Relaxed structures: Th2BiN2

In Th2BiN2 at 2 GPa, every Bi atom was replaced by As or Sb. Each began in the structure of Th2BiN2, and the atoms and the lattice relaxed at 2 GPa within its symmetry.

Th2AsN2 (I4/mmm), at 2 GPa, relaxed in r2SCAN (our DFT code):
{"group": "I4/mmm", "cell": {"a": 3.973, "c": 13.013}, "sites": [["As", "2a", 0, 0, 0], ["N", "4d", 0, 0.5, 0.25], ["Th", "4e", 0, 0, 0.3417]]}

Th2AsN2 (I4/mmm), at 2 GPa, relaxed in PBEsol (VASP):
{"group": "I4/mmm", "cell": {"a": 3.943, "c": 12.624}, "sites": [["As", "2a", 0, 0, 0], ["N", "4d", 0, 0.5, 0.25], ["Th", "4e", 0, 0, 0.3447]]}

Th2SbN2 (I4/mmm), at 2 GPa, relaxed in r2SCAN (our DFT code):
{"group": "I4/mmm", "cell": {"a": 4.028, "c": 13.711}, "sites": [["N", "4d", 0, 0.5, 0.25], ["Sb", "2a", 0, 0, 0], ["Th", "4e", 0, 0, 0.3347]]}

Th2SbN2 (I4/mmm), at 2 GPa, relaxed in PBEsol (VASP):
{"group": "I4/mmm", "cell": {"a": 3.993, "c": 13.439}, "sites": [["N", "4d", 0, 0.5, 0.25], ["Sb", "2a", 0, 0, 0], ["Th", "4e", 0, 0, 0.3363]]}
